Relaxed structures: GeSi5N8

In GeSi5N8, one N atom in 16 (site 8 of 8) was replaced by O or Se. All runs used one cell of 28 atoms, in which the atoms and the lattice relaxed.

O substituting for N (site 8 of 8) in GeSi5N8 (Pm), 1 in 16, relaxed in PBE (VASP):
28
Lattice="0 -5.9363 0 7.7888 0 0.0295 -3.869 2.9682 6.7014" pbc="T T T"
N 5.288 -2.968 0.208
O 5.311 0 0.207
Si 5.274 -4.392 1.204
Si 5.274 -1.544 1.204
Si 2.309 -4.451 1.554
Si 2.309 -1.486 1.554
N 1.523 -2.968 2.016
N 1.514 0 2.017
N -1.089 -4.455 2.111
N -1.089 -1.481 2.111
N 3.907 -4.452 2.265
N 3.907 -1.484 2.265
Ge -0.205 -2.968 2.72
Ge -0.215 0 2.699
Si 4.131 -1.484 4.01
Si 4.131 1.484 4.01
N 4.963 -2.968 4.517
N 0.017 0 4.537
N 4.959 0 4.522
N 0.03 -2.968 4.584
N 2.518 -1.484 4.743
N 2.518 1.484 4.743
Si 1.657 -2.968 5.133
Si 1.641 0 5.177
Si -1.415 -2.968 5.559
Si -1.409 0 5.552
N -1.441 -1.484 6.506
N -1.441 1.484 6.506

O substituting for N (site 8 of 8) in GeSi5N8 (Pm), 1 in 16, relaxed in r2SCAN (VASP):
28
Lattice="0 -5.894 0 7.7288 0 0.0313 -3.8375 2.947 6.6462" pbc="T T T"
N 5.249 -2.947 0.208
O 5.269 0 0.214
Si 5.237 -4.362 1.196
Si 5.237 -1.532 1.196
Si 2.291 -4.419 1.541
Si 2.291 -1.475 1.541
N 1.511 -2.947 2
N 1.502 0 2.002
N -1.078 -4.424 2.096
N -1.078 -1.47 2.096
N 3.878 -4.423 2.245
N 3.878 -1.471 2.245
Ge -0.2 -2.947 2.699
Ge -0.209 0 2.678
Si 4.098 -1.473 3.978
Si 4.098 1.473 3.978
N 0.033 -2.947 4.549
N 4.927 -2.947 4.476
N 0.018 0 4.498
N 4.921 0 4.482
N 2.498 -1.475 4.708
N 2.498 1.475 4.708
Si 1.645 -2.947 5.101
Si 1.63 0 5.136
Si -1.405 -2.947 5.511
Si -1.4 0 5.504
N -1.429 -1.473 6.45
N -1.429 1.473 6.45

Se substituting for N (site 8 of 8) in GeSi5N8 (Pm), 1 in 16, spin-polarized, relaxed in PBE (VASP):
28
Lattice="0 -6.0301 0 7.8119 0 0.044 -3.8694 3.015 6.9011" pbc="T T T"
N 5.387 -3.015 0.162
Se 5.159 0 0.257
Si 5.354 -4.178 1.486
Si 5.354 -1.852 1.486
Si 2.334 -4.527 1.576
Si 2.334 -1.503 1.576
N 1.54 0 2.03
N 1.546 -3.015 2.069
N -1.008 -4.53 2.29
N -1.008 -1.501 2.29
N 3.897 -4.498 2.393
N 3.897 -1.533 2.393
Ge -0.167 -3.015 2.798
Ge -0.144 0 2.835
Si 4.142 -1.502 4.132
Si 4.142 1.502 4.132
N -0.005 -3.015 4.627
N 4.955 -3.015 4.683
N 0.016 0 4.701
N 4.959 0 4.666
N 2.496 -1.477 4.761
N 2.496 1.477 4.761
Si 1.682 -3.015 4.994
Si 1.648 0 5.32
Si -1.42 -3.015 5.719
Si -1.434 0 5.715
N -1.478 -1.497 6.688
N -1.478 1.497 6.688
